Relaxed structures: SiC

Shear strain was applied to SiC between [11-20] and [1-100]. The strain is the decrease of the right angle between them, in hundredths of a radian. Only the atoms relaxed in the strained cells.

SiC (P63mc), relaxed in HSE06 (VASP):
{"group": "P6_3mc", "cell": {"a": 3.072, "c": 20.091}, "sites": [["C", "2a", 0, 0, 0.0939], ["C", "2b", "1/3", "2/3", 0.2187], ["C", "2b", "1/3", "2/3", 0.4689], ["C", "2b", "1/3", "2/3", 0.8441], ["Si", "2a", 0, 0, 0.0001], ["Si", "2b", "1/3", "2/3", 0.125], ["Si", "2b", "1/3", "2/3", 0.3752], ["Si", "2b", "1/3", "2/3", 0.7501]]}

SiC (P63mc), +1.8% shear strain between [11-20] and [1-100], relaxed in HSE06 (VASP):
{"group": "P2_1", "cell": {"a": 3.048, "b": 20.091, "c": 3.072, "beta": 119.22}, "sites": [["C", "2a", 0, 0.9061, 0.0001], ["C", "2a", 0.333, 0.1559, 0.6762], ["C", "2a", 0.3335, 0.5311, 0.6619], ["C", "2a", 0.3335, 0.7813, 0.6621], ["Si", "2a", 0.0001, 0.4999, 0.9979], ["Si", "2a", 0.333, 0.2499, 0.6739], ["Si", "2a", 0.3334, 0.875, 0.6641], ["Si", "2a", 0.3336, 0.6248, 0.6599]]}

SiC (P63mc), +1.8% shear strain between [11-20] and [1-100], relaxed in PBEsol (GPAW):
{"group": "P2_1", "cell": {"a": 3.061, "b": 20.173, "c": 3.085, "beta": 119.22}, "sites": [["C", "2a", 0, 0.9061, 0.0001], ["C", "2a", 0.3329, 0.1559, 0.6765], ["C", "2a", 0.3335, 0.5311, 0.6617], ["C", "2a", 0.3336, 0.7813, 0.6619], ["Si", "2a", 0.0001, 0.4999, 0.9979], ["Si", "2a", 0.333, 0.2499, 0.6743], ["Si", "2a", 0.3334, 0.875, 0.664], ["Si", "2a", 0.3337, 0.6248, 0.6597]]}

SiC (P63mc), +1.8% shear strain between [11-20] and [1-100], relaxed in r2SCAN (VASP):
{"group": "P2_1", "cell": {"a": 3.054, "b": 20.132, "c": 3.078, "beta": 119.22}, "sites": [["C", "2a", 0, 0.9061, 0.0001], ["C", "2a", 0.333, 0.1559, 0.6761], ["C", "2a", 0.3335, 0.5311, 0.662], ["C", "2a", 0.3336, 0.7813, 0.6621], ["Si", "2a", 0.0001, 0.4999, 0.9979], ["Si", "2a", 0.333, 0.2499, 0.6738], ["Si", "2a", 0.3335, 0.875, 0.6642], ["Si", "2a", 0.3336, 0.6248, 0.6599]]}

SiC (P63mc), +3.6% shear strain between [11-20] and [1-100], relaxed in HSE06 (VASP):
{"group": "P2_1", "cell": {"a": 3.024, "b": 20.091, "c": 3.073, "beta": 118.44}, "sites": [["C", "2a", 0.0001, 0.9061, 0.0003], ["C", "2a", 0.3319, 0.1559, 0.6855], ["C", "2a", 0.334, 0.5311, 0.6572], ["C", "2a", 0.3342, 0.7813, 0.6577], ["Si", "2a", 0.0003, 0.4999, 0.9959], ["Si", "2a", 0.3322, 0.2499, 0.6809], ["Si", "2a", 0.3337, 0.875, 0.6617], ["Si", "2a", 0.3344, 0.6248, 0.6533]]}

SiC (P63mc), +5.4% shear strain between [11-20] and [1-100], relaxed in HSE06 (VASP):
{"group": "P2_1", "cell": {"a": 3.001, "b": 20.091, "c": 3.073, "beta": 117.66}, "sites": [["C", "2a", 0.0002, 0.9062, 0.0006], ["C", "2a", 0.33, 0.1559, 0.6944], ["C", "2a", 0.3349, 0.5311, 0.6527], ["C", "2a", 0.3352, 0.7813, 0.6535], ["Si", "2a", 0.0008, 0.4999, 0.9938], ["Si", "2a", 0.3307, 0.2499, 0.6876], ["Si", "2a", 0.3343, 0.875, 0.6594], ["Si", "2a", 0.3359, 0.6248, 0.647]]}

SiC (P63mc), +5.4% shear strain between [11-20] and [1-100], relaxed in PBEsol (GPAW):
{"group": "P2_1", "cell": {"a": 3.013, "b": 20.173, "c": 3.086, "beta": 117.66}, "sites": [["C", "2a", 0.0002, 0.9062, 0.0005], ["C", "2a", 0.3299, 0.1559, 0.6952], ["C", "2a", 0.3349, 0.5311, 0.6523], ["C", "2a", 0.3354, 0.7813, 0.653], ["Si", "2a", 0.0008, 0.4999, 0.9939], ["Si", "2a", 0.3305, 0.2499, 0.6885], ["Si", "2a", 0.3343, 0.875, 0.6589], ["Si", "2a", 0.336, 0.6248, 0.6467]]}

SiC (P63mc), +5.4% shear strain between [11-20] and [1-100], relaxed in r2SCAN (VASP):
{"group": "P2_1", "cell": {"a": 3.006, "b": 20.132, "c": 3.079, "beta": 117.66}, "sites": [["C", "2a", 0.0002, 0.9062, 0.0003], ["C", "2a", 0.33, 0.1559, 0.6939], ["C", "2a", 0.3349, 0.5311, 0.6531], ["C", "2a", 0.3352, 0.7813, 0.6535], ["Si", "2a", 0.0008, 0.4999, 0.9939], ["Si", "2a", 0.3307, 0.2499, 0.6873], ["Si", "2a", 0.3343, 0.875, 0.6595], ["Si", "2a", 0.3358, 0.6248, 0.6472]]}
